Cs2MnO3 (Cmce)

The starting structure is that of Cs2CoO3 (Cmce), with Co replaced by Mn.

Method
VASP relaxed the atoms and the lattice in PBE+U, with PBE PAW potentials (O, Mn_pv, Cs_sv), a 520 eV cutoff, Gaussian smearing of 0.05 eV, U = 3.9 eV on Mn d and 4×4×2 k-points along the computed cell's own vectors. r2SCAN was run once at that geometry, with no U, from the same starting spins. The spins are collinear and spin–orbit coupling is left out, so no moment has an orbital part. An atom's moment is the part within a sphere round it, so the atoms' moments needn't add up to the cell's. In a test, such moments on V to Ni lay typically 0.2 to 0.4 μB from measured ordered moments. In a test, a search of spin orders like the one below ended with antiparallel spins for three in four known antiferromagnets, and with parallel ones for seven in eight ferromagnets.

Computing times, on virtual CPUs of a shared Intel Xeon server
Method | k-points | Work | Runs | Total CPU time
PBE+U (VASP) | 4×4×2 | 1 cell of 24 atoms, relaxed | 5 | 4 h
r2SCAN (VASP) | 4×4×2 | 1 cell of 24 atoms, fixed geometry | 1 | 1.9 h
A total includes any relaxation, mostly from another method's geometry, and further runs for band edges, spin states, other properties or references, whose cells and meshes can differ.

The PBE+U formation energy is against the pure elements, each relaxed by the same method but with no U on Mn. It includes the fitted corrections of Wang et al. (2021) that the Materials Project uses: −0.687 eV for each O and −1.668 eV for each Mn. In a test on known compounds, such values lay typically 0.05 eV per atom from measured enthalpies, and over 0.18 in one case of ten. It doesn't show whether the crystal is stable against other compounds.

Structure
The crystal is orthorhombic (Cmce). Its 24-atom cell in fractional coordinates:
a, b, c = 7.075, 7.075, 14.153 Å; α, β, γ = 90°, 90°, 128.49°
O 0.1771 0.8229 0.0781
O 0.8229 0.1771 0.9219
O 0.3229 0.6771 0.5781
O 0.6771 0.3229 0.4219
O 0.3962 0.6038 0.1375
O 0.6038 0.3962 0.8625
O 0.1038 0.8962 0.6375
O 0.8962 0.1038 0.3625
O 0.9953 0.5047 0.25
O 0.5047 0.9953 0.75
O 0.0047 0.4953 0.75
O 0.4953 0.0047 0.25
Mn 0.2645 0.7355 0.1734
Mn 0.7355 0.2645 0.8266
Mn 0.2355 0.7645 0.6734
Mn 0.7645 0.2355 0.3266
Cs 0.4436 0.5564 0.3602
Cs 0.5564 0.4436 0.6398
Cs 0.0564 0.9436 0.8602
Cs 0.9436 0.0564 0.1398
Cs 0.6395 0.3605 0.0763
Cs 0.3605 0.6395 0.9237
Cs 0.8605 0.1395 0.5763
Cs 0.1395 0.8605 0.4237

Spin moments in μB, in the same order of atoms:
PBE+U: −0.08 −0.08 −0.08 −0.08 −0.07 −0.07 −0.07 −0.07 −0.08 −0.08 −0.08 −0.08 3.14 3.14 3.14 3.14 0.00 0.00 0.00 0.00 0.00 0.00 0.00 0.00
r2SCAN: 0.02 0.02 0.02 0.02 0.02 0.02 0.02 0.02 −0.01 −0.01 −0.01 −0.01 2.84 2.84 2.84 2.84 0.00 0.00 0.00 0.00 0.00 0.00 0.00 0.00

Results
Property | Method and value
Net spin moment of the 24-atom cell | PBE+U gives 12.00 μB, r2SCAN gives 12.00 μB
Formation energy | PBE+U gives −1.780 eV/atom
Volume | PBE+U gives 23.10 Å³ per atom

In PBE+U the state given has parallel spins, and a gap at the computed k-points. Its spins started with sizes of 5 μB on Mn. The crystal was first relaxed from a start with parallel spins, and two other patterns of signs were then tried at that geometry. The first state is the one given. The nearest other had antiparallel spins that cancel, and lay within 1 meV per atom of Mn of it, above or below. So small a difference leaves the true order open. The relaxation kept the symmetry of the atoms and their starting spins. Any distortions of under 0.02 Å were then averaged out.